SrTiH4 (R-3m)

The starting structure is that of PuH2 (Fm-3m), with Pu replaced by equal parts of Sr and Ti in one ordered arrangement.

How was it computed?
Structure relaxed by r2SCAN in our DFT code. Relaxed separately: the hybrid HSE06 (our DFT code), PBEsol (our DFT code) and the machine-learned potential PET-MAD-S 1.6.

Computing times, on virtual CPUs of a shared AMD EPYC server
Method | k-points | One run
r2SCAN (our DFT code) | 11×11×11 | 42 s on 1 CPU
r2SCAN (VASP) | 11×11×11 | not given
PBEsol (our DFT code) | 11×11×11 | 19 s on 1 CPU
r2SCAN+SOC (our DFT code) | 11×11×11 | 64 s on 1 CPU
HSE06 (our DFT code) | 9×9×9 | 37 s on 4 CPUs
PET-MAD-S 1.6 | n/a | under 1 s on 1 CPU
PBEsol+DMFT (w2dynamics) | 14×14×14 | not given
One run is the wall time to compute the 6-atom cell from scratch, at fixed geometry with those k-points, plus any analysis of its bands, orbitals and charges, which differs between methods. DMFT's k-points and times are for primitive cells, which can have fewer atoms, and one run covers its bands and all the iterations of its loop.

HSE06 tends to make a metal's bands too wide and its moments too large, so a GGA is often nearer to measurement. The density of states is a broadened average over interpolated bands, and can be 20% or more from the value at the Fermi level itself.

Where are the atoms?
Trigonal, R-3m (No. 166, hexagonal axes), with a = 3.517 Å, c = 17.972 Å
H 6c (0, 0, 0.3574), 6c (0, 0, 0.1038)
Ti 3a (0, 0, 0)
Sr 3b (0, 0, 1/2)

What is known of its stability?
At 0 K, r2SCAN finds no imaginary vibration at the zone centre.

What does the calculation predict?
Property | r2SCAN | HSE06 | PBEsol | PET-MAD-S 1.6
Formation energy (eV/atom) | −0.381 | −0.340 | −0.388 | −0.348
Volume per atom (Å³) | 10.69 | 10.55 | 10.37 | 10.69
Bulk modulus (GPa) | n/a | 73 | 74 | 66
Density of states at E_F (states/eV per atom) | 0.34 | 0.19 | 0.35 | n/a
Shear modulus (GPa) | n/a | 44 | 37 | 45
Debye temperature from elasticity (K) | n/a | 523 | 477 | 526
Highest phonon at Γ (cm⁻¹) | 1505 | 1532 | 1530 | 1368

It has no band gap in r2SCAN, and the states at the Fermi level are mainly Ti d. It has none in HSE06 either. Dynamical mean-field theory (PBEsol+DMFT in w2dynamics; U = 3.7 eV and J = 0.57 eV on Ti d) describes the paramagnet at 600 K. Such results depend on U and J. The paramagnet is a Fermi liquid. It has a mass enhancement of 1.8 and no large unscreened d moment.